Relaxed structures: Cr3GaN

In Cr3GaN, one Ga atom in 7 was replaced by Si, Cd or Hg. All runs used one cell of 35 atoms, in which the atoms and the lattice relaxed.

Cr3GaN (R-3m), relaxed in r2SCAN:
{"group": "R-3m", "cell": {"a": 5.364, "c": 6.573}, "sites": [["Cr", "9e", 0, 0.5, 0], ["Ga", "3a", 0, 0, 0], ["N", "3b", 0, 0, 0.5]]}

Cr3GaN (R-3m), relaxed in PBEsol:
{"group": "R-3m", "cell": {"a": 5.339, "c": 6.542}, "sites": [["Cr", "9e", 0, 0.5, 0], ["Ga", "3a", 0, 0, 0], ["N", "3b", 0, 0, 0.5]]}

Cr3GaN (started in R-3m), relaxed in r2SCAN+SOC:
{"group": "Pm-3m", "cell": {"a": 3.793}, "sites": [["Cr", "3c", 0, 0.5, 0.5], ["Ga", "1a", 0, 0, 0], ["N", "1b", 0.5, 0.5, 0.5]]}

Cr3GaN (R-3m), relaxed in HISS:
{"group": "R-3m", "cell": {"a": 5.357, "c": 6.563}, "sites": [["Cr", "9e", 0, 0.5, 0], ["Ga", "3a", 0, 0, 0], ["N", "3b", 0, 0, 0.5]]}

Cr3GaN (R-3m), relaxed in HSE06:
{"group": "R-3m", "cell": {"a": 5.334, "c": 6.537}, "sites": [["Cr", "9e", 0, 0.5, 0], ["Ga", "3a", 0, 0, 0], ["N", "3b", 0, 0, 0.5]]}

Si substituting for Ga in Cr3GaN (R-3m), 1 in 7, relaxed in r2SCAN:
{"group": "R-3", "cell": {"a": 14.169, "c": 6.565}, "sites": [["Cr", "9e", 0, 0.5, 0], ["Cr", "18f", 0.0234, 0.1176, 0.3289], ["Cr", "18f", 0.0238, 0.6188, 0.3338], ["Cr", "18f", 0.0703, 0.8593, 0.0001], ["Ga", "18f", 0.0478, 0.2383, 0.6657], ["N", "3b", 0, 0, 0.5], ["N", "18f", 0.0477, 0.2384, 0.1667], ["Si", "3a", 0, 0, 0]]}

Si substituting for Ga in Cr3GaN (R-3m), 1 in 7, relaxed in PBEsol:
{"group": "R-3", "cell": {"a": 14.106, "c": 6.534}, "sites": [["Cr", "9e", 0, 0.5, 0], ["Cr", "18f", 0.0233, 0.1178, 0.3297], ["Cr", "18f", 0.0237, 0.6187, 0.3339], ["Cr", "18f", 0.0705, 0.8591, 0.0002], ["Ga", "18f", 0.0477, 0.2383, 0.6657], ["N", "3b", 0, 0, 0.5], ["N", "18f", 0.0476, 0.2383, 0.1667], ["Si", "3a", 0, 0, 0]]}

Si substituting for Ga in Cr3GaN (R-3m), 1 in 7, relaxed in r2SCAN+SOC:
{"group": "R-3", "cell": {"a": 14.169, "c": 6.565}, "sites": [["Cr", "9e", 0, 0.5, 0], ["Cr", "18f", 0.0233, 0.1177, 0.3292], ["Cr", "18f", 0.0238, 0.6187, 0.3339], ["Cr", "18f", 0.0704, 0.8593, 0.0001], ["Ga", "18f", 0.0477, 0.2383, 0.6657], ["N", "3b", 0, 0, 0.5], ["N", "18f", 0.0477, 0.2384, 0.1667], ["Si", "3a", 0, 0, 0]]}

Si substituting for Ga in Cr3GaN (R-3m), 1 in 7, relaxed in HSE06:
{"group": "R-3", "cell": {"a": 14.093, "c": 6.526}, "sites": [["Cr", "9e", 0, 0.5, 0], ["Cr", "18f", 0.0236, 0.1179, 0.3289], ["Cr", "18f", 0.0238, 0.6189, 0.3338], ["Cr", "18f", 0.0703, 0.8594, 0.0002], ["Ga", "18f", 0.0479, 0.2384, 0.6655], ["N", "3b", 0, 0, 0.5], ["N", "18f", 0.0477, 0.2385, 0.1668], ["Si", "3a", 0, 0, 0]]}

Cd substituting for Ga in Cr3GaN (R-3m), 1 in 7, relaxed in r2SCAN:
{"group": "R-3", "cell": {"a": 14.237, "c": 6.591}, "sites": [["Cd", "3a", 0, 0, 0], ["Cr", "9e", 0, 0.5, 0], ["Cr", "18f", 0.0239, 0.6197, 0.3321], ["Cr", "18f", 0.0245, 0.1216, 0.341], ["Cr", "18f", 0.0735, 0.8537, 0.9993], ["Ga", "18f", 0.0471, 0.2375, 0.6685], ["N", "3b", 0, 0, 0.5], ["N", "18f", 0.0475, 0.2377, 0.1666]]}

Cd substituting for Ga in Cr3GaN (R-3m), 1 in 7, relaxed in PBEsol:
{"group": "R-3", "cell": {"a": 14.167, "c": 6.561}, "sites": [["Cd", "3a", 0, 0, 0], ["Cr", "9e", 0, 0.5, 0], ["Cr", "18f", 0.024, 0.6197, 0.3321], ["Cr", "18f", 0.0246, 0.1213, 0.3398], ["Cr", "18f", 0.0732, 0.8541, 0.9993], ["Ga", "18f", 0.0472, 0.2376, 0.6683], ["N", "3b", 0, 0, 0.5], ["N", "18f", 0.0476, 0.238, 0.1666]]}

Cd substituting for Ga in Cr3GaN (R-3m), 1 in 7, relaxed in r2SCAN+SOC:
{"group": "R-3", "cell": {"a": 14.24, "c": 6.591}, "sites": [["Cd", "3a", 0, 0, 0], ["Cr", "9e", 0, 0.5, 0], ["Cr", "18f", 0.024, 0.6195, 0.3322], ["Cr", "18f", 0.0247, 0.1217, 0.341], ["Cr", "18f", 0.0735, 0.8536, 0.9992], ["Ga", "18f", 0.0471, 0.2376, 0.6685], ["N", "3b", 0, 0, 0.5], ["N", "18f", 0.0476, 0.2377, 0.1666]]}

Cd substituting for Ga in Cr3GaN (R-3m), 1 in 7, relaxed in HSE06:
{"group": "R-3", "cell": {"a": 14.161, "c": 6.558}, "sites": [["Cd", "3a", 0, 0, 0], ["Cr", "9e", 0, 0.5, 0], ["Cr", "18f", 0.0241, 0.6192, 0.3329], ["Cr", "18f", 0.025, 0.1216, 0.3416], ["Cr", "18f", 0.0736, 0.8535, 0.9989], ["Ga", "18f", 0.047, 0.2374, 0.6684], ["N", "3b", 0, 0, 0.5], ["N", "18f", 0.0477, 0.2375, 0.1664]]}

Hg substituting for Ga in Cr3GaN (R-3m), 1 in 7, relaxed in r2SCAN:
{"group": "R-3", "cell": {"a": 14.239, "c": 6.595}, "sites": [["Cr", "9e", 0, 0.5, 0], ["Cr", "18f", 0.0241, 0.6198, 0.3319], ["Cr", "18f", 0.0249, 0.1218, 0.3411], ["Cr", "18f", 0.0734, 0.8535, 0.9992], ["Ga", "18f", 0.0472, 0.2377, 0.6685], ["Hg", "3a", 0, 0, 0], ["N", "3b", 0, 0, 0.5], ["N", "18f", 0.0477, 0.238, 0.1666]]}

Hg substituting for Ga in Cr3GaN (R-3m), 1 in 7, relaxed in PBEsol:
{"group": "R-3", "cell": {"a": 14.172, "c": 6.565}, "sites": [["Cr", "9e", 0, 0.5, 0], ["Cr", "18f", 0.024, 0.6197, 0.3323], ["Cr", "18f", 0.0245, 0.1213, 0.3399], ["Cr", "18f", 0.0732, 0.8541, 0.9993], ["Ga", "18f", 0.0473, 0.2377, 0.6681], ["Hg", "3a", 0, 0, 0], ["N", "3b", 0, 0, 0.5], ["N", "18f", 0.0477, 0.2382, 0.1667]]}

Hg substituting for Ga in Cr3GaN (R-3m), 1 in 7, relaxed in r2SCAN+SOC:
{"group": "R-3", "cell": {"a": 14.241, "c": 6.592}, "sites": [["Cr", "9e", 0, 0.5, 0], ["Cr", "18f", 0.024, 0.6195, 0.3323], ["Cr", "18f", 0.0247, 0.1215, 0.3409], ["Cr", "18f", 0.0733, 0.8537, 0.9993], ["Ga", "18f", 0.0472, 0.2377, 0.6682], ["Hg", "3a", 0, 0, 0], ["N", "3b", 0, 0, 0.5], ["N", "18f", 0.0477, 0.238, 0.1666]]}

Hg substituting for Ga in Cr3GaN (R-3m), 1 in 7, relaxed in HSE06:
{"group": "R-3", "cell": {"a": 14.166, "c": 6.562}, "sites": [["Cr", "9e", 0, 0.5, 0], ["Cr", "18f", 0.024, 0.6195, 0.3331], ["Cr", "18f", 0.0244, 0.1212, 0.341], ["Cr", "18f", 0.0733, 0.8537, 0.9993], ["Ga", "18f", 0.047, 0.2374, 0.6685], ["Hg", "3a", 0, 0, 0], ["N", "3b", 0, 0, 0.5], ["N", "18f", 0.0477, 0.238, 0.166]]}
